Relaxed structures: NbCr

Films of NbCr with (110) faces were cut to different thicknesses. Each has the bulk's composition, and bare surfaces. The in-plane lattice was held at the bulk's, and all atoms relaxed.

NbCr (Pm-3m), relaxed in rVV10 (our DFT code):
{"group": "Pm-3m", "cell": {"a": 3.116}, "sites": [["Cr", "1b", 0.5, 0.5, 0.5], ["Nb", "1a", 0, 0, 0]]}

The (110) surface of NbCr (Pm-3m), 4.3 Å film, spin-polarized, relaxed in r2SCAN (our DFT code):
4
Lattice="3.0858 0 0 0 4.364 0 0 0 15.1653" pbc="T T F"
Nb 0 2.182 6.419
Cr 1.543 0 6.666
Cr 1.543 2.182 8.499
Nb 0 0 8.746

The (110) surface of NbCr (Pm-3m), 4.3 Å film, spin-polarized, relaxed in PBEsol (VASP):
4
Lattice="3.06 0 0 0 4.3275 0 0 0 15.1653" pbc="T T F"
Nb 0 2.164 6.487
Cr 1.53 0 6.717
Cr 1.53 2.164 8.449
Nb 0 0 8.678

The (110) surface of NbCr (Pm-3m), 4.3 Å film, spin-polarized, relaxed in rVV10 (our DFT code):
4
Lattice="3.1158 0 0 0 4.4064 0 0 0 15.1653" pbc="T T F"
Nb 0 2.203 6.462
Cr 1.558 0 6.687
Cr 1.558 2.203 8.478
Nb 0 0 8.703

The (110) surface of NbCr (Pm-3m), 4.3 Å film, spin-polarized, relaxed in r2SCAN+rVV10 (our DFT code):
4
Lattice="3.0783 0 0 0 4.3534 0 0 0 15.1653" pbc="T T F"
Nb 0 2.177 6.417
Cr 1.539 0 6.666
Cr 1.539 2.177 8.499
Nb 0 0 8.749

The (110) surface of NbCr (Pm-3m), 6.5 Å film, spin-polarized, relaxed in r2SCAN (our DFT code):
6
Lattice="3.0858 0 0 0 4.364 0 0 0 17.3305" pbc="T T F"
Nb 0 2.182 6.414
Cr 1.543 0 6.557
Nb 0 0 8.665
Cr 1.543 2.182 8.665
Cr 1.543 0 10.774
Nb 0 2.182 10.917

The (110) surface of NbCr (Pm-3m), 6.5 Å film, spin-polarized, relaxed in PBEsol (VASP):
6
Lattice="3.06 0 0 0 4.3275 0 0 0 17.3305" pbc="T T F"
Nb 0 2.164 6.493
Cr 1.53 0 6.609
Nb 0 0 8.665
Cr 1.53 2.164 8.665
Cr 1.53 0 10.721
Nb 0 2.164 10.837

The (110) surface of NbCr (Pm-3m), 6.5 Å film, spin-polarized, relaxed in rVV10 (our DFT code):
6
Lattice="3.1158 0 0 0 4.4064 0 0 0 17.3305" pbc="T T F"
Nb 0 2.203 6.449
Cr 1.558 0 6.561
Nb 0 0 8.665
Cr 1.558 2.203 8.665
Cr 1.558 0 10.77
Nb 0 2.203 10.881

The (110) surface of NbCr (Pm-3m), 6.5 Å film, spin-polarized, relaxed in r2SCAN+rVV10 (our DFT code):
6
Lattice="3.0783 0 0 0 4.3534 0 0 0 17.3305" pbc="T T F"
Nb 0 2.177 6.415
Cr 1.539 0 6.561
Nb 0 0 8.665
Cr 1.539 2.177 8.665
Cr 1.539 0 10.77
Nb 0 2.177 10.915

The (110) surface of NbCr (Pm-3m), 8.7 Å film, relaxed in r2SCAN (our DFT code):
8
Lattice="3.0858 0 0 0 4.364 0 0 0 19.4958" pbc="T T F"
Nb 0 2.182 6.508
Cr 1.543 0 6.606
Cr 1.543 2.182 8.626
Nb 0 0 8.659
Nb 0 2.182 10.837
Cr 1.543 0 10.87
Cr 1.543 2.182 12.89
Nb 0 0 12.988

The (110) surface of NbCr (Pm-3m), 8.7 Å film, relaxed in PBEsol (VASP):
8
Lattice="3.06 0 0 0 4.3275 0 0 0 19.4958" pbc="T T F"
Nb 0 2.164 6.523
Cr 1.53 0 6.644
Cr 1.53 2.164 8.636
Nb 0 0 8.669
Nb 0 2.164 10.827
Cr 1.53 0 10.86
Cr 1.53 2.164 12.852
Nb 0 0 12.973

The (110) surface of NbCr (Pm-3m), 8.7 Å film, relaxed in rVV10 (our DFT code):
8
Lattice="3.1158 0 0 0 4.4064 0 0 0 19.4958" pbc="T T F"
Nb 0 2.203 6.46
Cr 1.558 0 6.57
Nb 0 0 8.649
Cr 1.558 2.203 8.616
Nb 0 2.203 10.847
Cr 1.558 0 10.88
Cr 1.558 2.203 12.926
Nb 0 0 13.036

The (110) surface of NbCr (Pm-3m), 8.7 Å film, relaxed in r2SCAN+rVV10 (our DFT code):
8
Lattice="3.0783 0 0 0 4.3534 0 0 0 19.4958" pbc="T T F"
Nb 0 2.177 6.507
Cr 1.539 0 6.608
Cr 1.539 2.177 8.629
Nb 0 0 8.661
Nb 0 2.177 10.834
Cr 1.539 0 10.867
Cr 1.539 2.177 12.888
Nb 0 0 12.989

The (110) surface of NbCr (Pm-3m), 10.8 Å film, relaxed in r2SCAN (our DFT code):
10
Lattice="3.0858 0 0 0 4.364 0 0 0 21.6611" pbc="T T F"
Nb 0 2.182 6.486
Cr 1.543 0 6.586
Cr 1.543 2.182 8.62
Nb 0 0 8.654
Cr 1.543 0 10.831
Nb 0 2.182 10.831
Nb 0 0 13.007
Cr 1.543 2.182 13.041
Cr 1.543 0 15.075
Nb 0 2.182 15.175

The (110) surface of NbCr (Pm-3m), 10.8 Å film, relaxed in PBEsol (VASP):
10
Lattice="3.06 0 0 0 4.3275 0 0 0 21.6611" pbc="T T F"
Nb 0 2.164 6.515
Cr 1.53 0 6.631
Cr 1.53 2.164 8.639
Nb 0 0 8.674
Cr 1.53 0 10.831
Nb 0 2.164 10.831
Nb 0 0 12.987
Cr 1.53 2.164 13.022
Cr 1.53 0 15.03
Nb 0 2.164 15.146

The (110) surface of NbCr (Pm-3m), 10.8 Å film, relaxed in rVV10 (our DFT code):
10
Lattice="3.1158 0 0 0 4.4064 0 0 0 21.6611" pbc="T T F"
Nb 0 2.203 6.432
Cr 1.558 0 6.539
Nb 0 0 8.634
Cr 1.558 2.203 8.599
Cr 1.558 0 10.831
Nb 0 2.203 10.831
Nb 0 0 13.027
Cr 1.558 2.203 13.062
Cr 1.558 0 15.122
Nb 0 2.203 15.229

The (110) surface of NbCr (Pm-3m), 10.8 Å film, relaxed in r2SCAN+rVV10 (our DFT code):
10
Lattice="3.0783 0 0 0 4.3534 0 0 0 21.6611" pbc="T T F"
Nb 0 2.177 6.489
Cr 1.539 0 6.591
Cr 1.539 2.177 8.625
Nb 0 0 8.659
Cr 1.539 0 10.831
Nb 0 2.177 10.831
Nb 0 0 13.002
Cr 1.539 2.177 13.036
Cr 1.539 0 15.07
Nb 0 2.177 15.172
